Relaxed structures: WIn2SbO8

In WIn2SbO8, every Sb atom was replaced by P, As or Bi. Each began in the structure of WIn2SbO8, and the atoms and the lattice relaxed within its symmetry.

WIn2SbO8 (Cmmm), relaxed in MS1 (VASP):
{"group": "Cmmm", "cell": {"a": 6.744, "b": 6.963, "c": 6.433}, "sites": [["In", "4k", 0, 0, 0.2482], ["O", "4g", 0.2147, 0, 0], ["O", "4h", 0.2032, 0, 0.5], ["O", "8n", 0, 0.3188, 0.2362], ["Sb", "2c", 0, 0.5, 0.5], ["W", "2b", 0, 0.5, 0]]}

WIn2SbO8 (Cmmm), relaxed in vdW-DF-C09 (SIESTA):
{"group": "Cmmm", "cell": {"a": 6.753, "b": 6.959, "c": 6.535}, "sites": [["In", "4k", 0, 0, 0.2457], ["O", "4g", 0.2142, 0, 0], ["O", "4h", 0.1977, 0, 0.5], ["O", "8n", 0, 0.3175, 0.227], ["Sb", "2c", 0, 0.5, 0.5], ["W", "2b", 0, 0.5, 0]]}

WIn2PO8 (Cmmm), relaxed in PBEsol (our DFT code):
{"group": "Cmmm", "cell": {"a": 6.505, "b": 6.703, "c": 6.048}, "sites": [["In", "4k", 0, 0, 0.2619], ["O", "4g", 0.2105, 0, 0], ["O", "4h", 0.2388, 0, 0.5], ["O", "8n", 0, 0.3285, 0.2741], ["P", "2c", 0, 0.5, 0.5], ["W", "2b", 0, 0.5, 0]]}

WIn2PO8 (Cmmm), relaxed in MS1 (VASP):
{"group": "Cmmm", "cell": {"a": 6.522, "b": 6.728, "c": 6.081}, "sites": [["In", "4k", 0, 0, 0.2625], ["O", "4g", 0.2108, 0, 0], ["O", "4h", 0.2395, 0, 0.5], ["O", "8n", 0, 0.3286, 0.2759], ["P", "2c", 0, 0.5, 0.5], ["W", "2b", 0, 0.5, 0]]}

WIn2PO8 (Cmmm), relaxed in HSE06 (our DFT code):
{"group": "Cmmm", "cell": {"a": 6.476, "b": 6.702, "c": 6.023}, "sites": [["In", "4k", 0, 0, 0.2625], ["O", "4g", 0.2111, 0, 0], ["O", "4h", 0.2392, 0, 0.5], ["O", "8n", 0, 0.3291, 0.2758], ["P", "2c", 0, 0.5, 0.5], ["W", "2b", 0, 0.5, 0]]}

WIn2PO8 (Cmmm), relaxed in vdW-DF-C09 (SIESTA):
{"group": "Cmmm", "cell": {"a": 6.532, "b": 6.726, "c": 6.127}, "sites": [["In", "4k", 0, 0, 0.2613], ["O", "4g", 0.2106, 0, 0], ["O", "4h", 0.2383, 0, 0.5], ["O", "8n", 0, 0.3276, 0.2707], ["P", "2c", 0, 0.5, 0.5], ["W", "2b", 0, 0.5, 0]]}

WIn2AsO8 (Cmmm), relaxed in PBEsol (our DFT code):
{"group": "Cmmm", "cell": {"a": 6.612, "b": 6.878, "c": 6.219}, "sites": [["As", "2c", 0, 0.5, 0.5], ["In", "4k", 0, 0, 0.254], ["O", "4g", 0.212, 0, 0], ["O", "4h", 0.2187, 0, 0.5], ["O", "8n", 0, 0.3226, 0.2469], ["W", "2b", 0, 0.5, 0]]}

WIn2AsO8 (Cmmm), relaxed in MS1 (VASP):
{"group": "Cmmm", "cell": {"a": 6.648, "b": 6.924, "c": 6.254}, "sites": [["As", "2c", 0, 0.5, 0.5], ["In", "4k", 0, 0, 0.2537], ["O", "4g", 0.2125, 0, 0], ["O", "4h", 0.2184, 0, 0.5], ["O", "8n", 0, 0.3222, 0.2465], ["W", "2b", 0, 0.5, 0]]}

WIn2AsO8 (Cmmm), relaxed in HSE06 (our DFT code):
{"group": "Cmmm", "cell": {"a": 6.582, "b": 6.859, "c": 6.171}, "sites": [["As", "2c", 0, 0.5, 0.5], ["In", "4k", 0, 0, 0.2552], ["O", "4g", 0.2129, 0, 0], ["O", "4h", 0.2211, 0, 0.5], ["O", "8n", 0, 0.3241, 0.2528], ["W", "2b", 0, 0.5, 0]]}

WIn2AsO8 (Cmmm), relaxed in vdW-DF-C09 (SIESTA):
{"group": "Cmmm", "cell": {"a": 6.654, "b": 6.924, "c": 6.343}, "sites": [["As", "2c", 0, 0.5, 0.5], ["In", "4k", 0, 0, 0.2519], ["O", "4g", 0.212, 0, 0], ["O", "4h", 0.2145, 0, 0.5], ["O", "8n", 0, 0.3209, 0.2386], ["W", "2b", 0, 0.5, 0]]}

WIn2BiO8 (Cmmm), relaxed in PBEsol (our DFT code):
{"group": "Cmmm", "cell": {"a": 6.787, "b": 6.967, "c": 6.6}, "sites": [["Bi", "2c", 0, 0.5, 0.5], ["In", "4k", 0, 0, 0.2409], ["O", "4g", 0.2148, 0, 0], ["O", "4h", 0.1866, 0, 0.5], ["O", "8n", 0, 0.3138, 0.2155], ["W", "2b", 0, 0.5, 0]]}

WIn2BiO8 (Cmmm), relaxed in MS1 (VASP):
{"group": "Cmmm", "cell": {"a": 6.831, "b": 7.017, "c": 6.629}, "sites": [["Bi", "2c", 0, 0.5, 0.5], ["In", "4k", 0, 0, 0.2406], ["O", "4g", 0.2152, 0, 0], ["O", "4h", 0.1867, 0, 0.5], ["O", "8n", 0, 0.3136, 0.2152], ["W", "2b", 0, 0.5, 0]]}

WIn2BiO8 (Cmmm), relaxed in HSE06 (our DFT code):
{"group": "Cmmm", "cell": {"a": 6.777, "b": 6.973, "c": 6.564}, "sites": [["Bi", "2c", 0, 0.5, 0.5], ["In", "4k", 0, 0, 0.2416], ["O", "4g", 0.2157, 0, 0], ["O", "4h", 0.1885, 0, 0.5], ["O", "8n", 0, 0.3149, 0.2162], ["W", "2b", 0, 0.5, 0]]}

WIn2BiO8 (Cmmm), relaxed in vdW-DF-C09 (SIESTA):
{"group": "Cmmm", "cell": {"a": 6.817, "b": 6.982, "c": 6.712}, "sites": [["Bi", "2c", 0, 0.5, 0.5], ["In", "4k", 0, 0, 0.2389], ["O", "4g", 0.215, 0, 0], ["O", "4h", 0.183, 0, 0.5], ["O", "8n", 0, 0.3135, 0.2125], ["W", "2b", 0, 0.5, 0]]}

WIn2AsO8 (Cmmm), held on the lattice of WIn2SbO8, relaxed in r2SCAN (our DFT code):
{"group": "Cmmm", "cell": {"a": 6.697, "b": 6.903, "c": 6.407}, "sites": [["As", "2c", 0, 0.5, 0.5], ["In", "4k", 0, 0, 0.253], ["O", "4g", 0.2133, 0, 0], ["O", "4h", 0.2187, 0, 0.5], ["O", "8n", 0, 0.3227, 0.2424], ["W", "2b", 0, 0.5, 0]]}

WIn2AsO8 (Cmmm), held on the lattice of WIn2SbO8, relaxed in PBEsol (our DFT code):
{"group": "Cmmm", "cell": {"a": 6.712, "b": 6.924, "c": 6.42}, "sites": [["As", "2c", 0, 0.5, 0.5], ["In", "4k", 0, 0, 0.2522], ["O", "4g", 0.2129, 0, 0], ["O", "4h", 0.2169, 0, 0.5], ["O", "8n", 0, 0.3229, 0.2397], ["W", "2b", 0, 0.5, 0]]}

WIn2AsO8 (Cmmm), held on the lattice of WIn2SbO8, relaxed in MS1 (VASP):
{"group": "Cmmm", "cell": {"a": 6.745, "b": 6.963, "c": 6.433}, "sites": [["As", "2c", 0, 0.5, 0.5], ["In", "4k", 0, 0, 0.2523], ["O", "4g", 0.2135, 0, 0], ["O", "4h", 0.2167, 0, 0.5], ["O", "8n", 0, 0.3223, 0.2398], ["W", "2b", 0, 0.5, 0]]}

WIn2AsO8 (Cmmm), held on the lattice of WIn2SbO8, relaxed in HSE06 (our DFT code):
{"group": "Cmmm", "cell": {"a": 6.686, "b": 6.914, "c": 6.376}, "sites": [["As", "2c", 0, 0.5, 0.5], ["In", "4k", 0, 0, 0.2534], ["O", "4g", 0.214, 0, 0], ["O", "4h", 0.2191, 0, 0.5], ["O", "8n", 0, 0.3244, 0.2443], ["W", "2b", 0, 0.5, 0]]}

WIn2AsO8 (Cmmm), held on the lattice of WIn2SbO8, relaxed in vdW-DF-C09 (SIESTA):
{"group": "Cmmm", "cell": {"a": 6.753, "b": 6.96, "c": 6.535}, "sites": [["As", "2c", 0, 0.5, 0.5], ["In", "4k", 0, 0, 0.2499], ["O", "4g", 0.213, 0, 0], ["O", "4h", 0.2125, 0, 0.5], ["O", "8n", 0, 0.3212, 0.2325], ["W", "2b", 0, 0.5, 0]]}
